Relaxed structures: Mg5Sc3

In Mg5Sc3, every Mg atom was replaced by Al, Ca or Zn. Each began in the structure of Mg5Sc3, and the atoms and the lattice relaxed within its symmetry.

Mg5Sc3 (Cmmm), relaxed in HSE06:
{"group": "Cmmm", "cell": {"a": 7.397, "b": 10.043, "c": 4.976}, "sites": [["Mg", "2b", 0, 0.5, 0], ["Mg", "4e", 0.25, 0.25, 0], ["Mg", "4h", 0.248, 0.5, 0.5], ["Sc", "2a", 0, 0, 0], ["Sc", "4j", 0, 0.2517, 0.5]]}

Al5Sc3 (Cmmm), relaxed in r2SCAN:
{"group": "Cmmm", "cell": {"a": 8.372, "b": 8.382, "c": 4.197}, "sites": [["Al", "2b", 0, 0.5, 0], ["Al", "4e", 0.25, 0.25, 0], ["Al", "4h", 0.2438, 0, 0.5], ["Sc", "2a", 0, 0, 0], ["Sc", "4j", 0, 0.265, 0.5]]}

Al5Sc3 (Cmmm), relaxed in HSE06:
{"group": "Cmmm", "cell": {"a": 8.369, "b": 8.41, "c": 4.213}, "sites": [["Al", "2b", 0, 0.5, 0], ["Al", "4e", 0.25, 0.25, 0], ["Al", "4h", 0.2421, 0, 0.5], ["Sc", "2a", 0, 0, 0], ["Sc", "4j", 0, 0.267, 0.5]]}

Zn5Sc3 (Cmmm), unstable to distortion according to a learned potential, relaxed in r2SCAN:
{"group": "Cmmm", "cell": {"a": 6.69, "b": 9.232, "c": 4.496}, "sites": [["Sc", "2a", 0, 0, 0], ["Sc", "4j", 0, 0.2678, 0.5], ["Zn", "2b", 0, 0.5, 0], ["Zn", "4e", 0.25, 0.25, 0], ["Zn", "4h", 0.2466, 0, 0.5]]}

Zn5Sc3 (Cmmm), unstable to distortion according to a learned potential, relaxed in HSE06:
{"group": "Cmmm", "cell": {"a": 6.723, "b": 9.346, "c": 4.551}, "sites": [["Sc", "2a", 0, 0, 0], ["Sc", "4j", 0, 0.2649, 0.5], ["Zn", "2b", 0, 0.5, 0], ["Zn", "4e", 0.25, 0.25, 0], ["Zn", "4h", 0.2492, 0, 0.5]]}

Al5Sc3 (Cmmm), held on the lattice of Mg5Sc3, relaxed in PBEsol:
{"group": "Cmmm", "cell": {"a": 7.291, "b": 9.967, "c": 4.951}, "sites": [["Al", "2b", 0, 0.5, 0], ["Al", "4e", 0.25, 0.25, 0], ["Al", "4h", 0.2208, 0, 0.5], ["Sc", "2a", 0, 0, 0], ["Sc", "4j", 0, 0.2747, 0.5]]}

Al5Sc3 (Cmmm), held on the lattice of Mg5Sc3, relaxed in r2SCAN:
{"group": "Cmmm", "cell": {"a": 7.317, "b": 10.067, "c": 5.002}, "sites": [["Al", "2b", 0, 0.5, 0], ["Al", "4e", 0.25, 0.25, 0], ["Al", "4h", 0.2188, 0, 0.5], ["Sc", "2a", 0, 0, 0], ["Sc", "4j", 0, 0.2758, 0.5]]}

Al5Sc3 (Cmmm), held on the lattice of Mg5Sc3, relaxed in HSE06:
{"group": "Cmmm", "cell": {"a": 7.397, "b": 10.043, "c": 4.976}, "sites": [["Al", "2b", 0, 0.5, 0], ["Al", "4e", 0.25, 0.25, 0], ["Al", "4h", 0.2235, 0, 0.5], ["Sc", "2a", 0, 0, 0], ["Sc", "4j", 0, 0.2724, 0.5]]}
